Relaxed structures: Mn3Co2

In Mn3Co2, every Mn atom was replaced by V, Fe or Ni. Each began in the structure of Mn3Co2, and the atoms and the lattice relaxed within its symmetry.

Mn3Co2 (C2/c), relaxed in r2SCAN:
{"group": "C2/c", "cell": {"a": 8.156, "b": 4.264, "c": 6.266, "beta": 111.35}, "sites": [["Co", "8f", 0.1001, 0.3364, 0.9503], ["Mn", "4e", 0, 0.1619, 0.25], ["Mn", "8f", 0.1972, 0.1661, 0.6534]]}

V3Co2 (C2/c), relaxed in PBEsol:
{"group": "C2/c", "cell": {"a": 8.751, "b": 4.406, "c": 6.507, "beta": 110.83}, "sites": [["Co", "8f", 0.1051, 0.3301, 0.9501], ["V", "4e", 0, 0.2131, 0.25], ["V", "8f", 0.1814, 0.1716, 0.6533]]}

Fe3Co2 (C2/c), relaxed in PBEsol:
{"group": "C2/c", "cell": {"a": 8.094, "b": 4.203, "c": 6.191, "beta": 110.91}, "sites": [["Co", "8f", 0.099, 0.3316, 0.949], ["Fe", "4e", 0, 0.1645, 0.25], ["Fe", "8f", 0.2026, 0.1672, 0.6512]]}

Ni3Co2 (C2/c), spin-polarized, relaxed in PBEsol:
{"group": "C2/c", "cell": {"a": 8.334, "b": 4.258, "c": 6.314, "beta": 111.9}, "sites": [["Co", "8f", 0.1001, 0.3339, 0.9501], ["Ni", "4e", 0, 0.1664, 0.25], ["Ni", "8f", 0.1984, 0.167, 0.6491]]}

V3Co2 (C2/c), held on the lattice of Mn3Co2, relaxed in r2SCAN:
{"group": "C2/c", "cell": {"a": 8.157, "b": 4.264, "c": 6.266, "beta": 111.35}, "sites": [["Co", "8f", 0.1054, 0.3387, 0.9507], ["V", "4e", 0, 0.2034, 0.25], ["V", "8f", 0.1816, 0.1554, 0.6508]]}

V3Co2 (C2/c), held on the lattice of Mn3Co2, relaxed in PBEsol:
{"group": "C2/c", "cell": {"a": 8.136, "b": 4.25, "c": 6.253, "beta": 111.23}, "sites": [["Co", "8f", 0.1049, 0.338, 0.9512], ["V", "4e", 0, 0.1979, 0.25], ["V", "8f", 0.183, 0.1578, 0.65]]}
